Relaxed structures: SrAl2S4

In SrAl2S4, every Sr atom was replaced by Ca or Ba. Each began in the structure of SrAl2S4, and the atoms and the lattice relaxed within its symmetry.

SrAl2S4 (I422), relaxed in WC (ABINIT):
{"group": "I422", "cell": {"a": 7.36, "c": 5.879}, "sites": [["Al", "4c", 0, 0.5, 0], ["S", "8j", 0.1656, 0.3344, 0.75], ["Sr", "2a", 0, 0, 0]]}

CaAl2S4 (I422), relaxed in WC (ABINIT):
{"group": "I422", "cell": {"a": 7.11, "c": 5.868}, "sites": [["Al", "4c", 0, 0.5, 0], ["Ca", "2a", 0, 0, 0], ["S", "8j", 0.1714, 0.3286, 0.75]]}

BaAl2S4 (I422), relaxed in WC (ABINIT):
{"group": "I422", "cell": {"a": 7.697, "c": 5.886}, "sites": [["Al", "4c", 0, 0.5, 0], ["Ba", "2a", 0, 0, 0], ["S", "8j", 0.1583, 0.3417, 0.75]]}

CaAl2S4 (I422), held on the lattice of SrAl2S4, relaxed in r2SCAN (VASP):
{"group": "I422", "cell": {"a": 7.497, "c": 5.887}, "sites": [["Al", "4c", 0, 0.5, 0], ["Ca", "2a", 0, 0, 0], ["S", "8j", 0.1622, 0.3378, 0.75]]}

CaAl2S4 (I422), held on the lattice of SrAl2S4, relaxed in PBEsol (Quantum ESPRESSO):
{"group": "I422", "cell": {"a": 7.362, "c": 5.868}, "sites": [["Al", "4c", 0, 0.5, 0], ["Ca", "2a", 0, 0, 0], ["S", "8j", 0.1665, 0.3335, 0.75]]}

CaAl2S4 (I422), held on the lattice of SrAl2S4, relaxed in WC (ABINIT):
{"group": "I422", "cell": {"a": 7.361, "c": 5.879}, "sites": [["Al", "4c", 0, 0.5, 0], ["Ca", "2a", 0, 0, 0], ["S", "8j", 0.1665, 0.3335, 0.75]]}
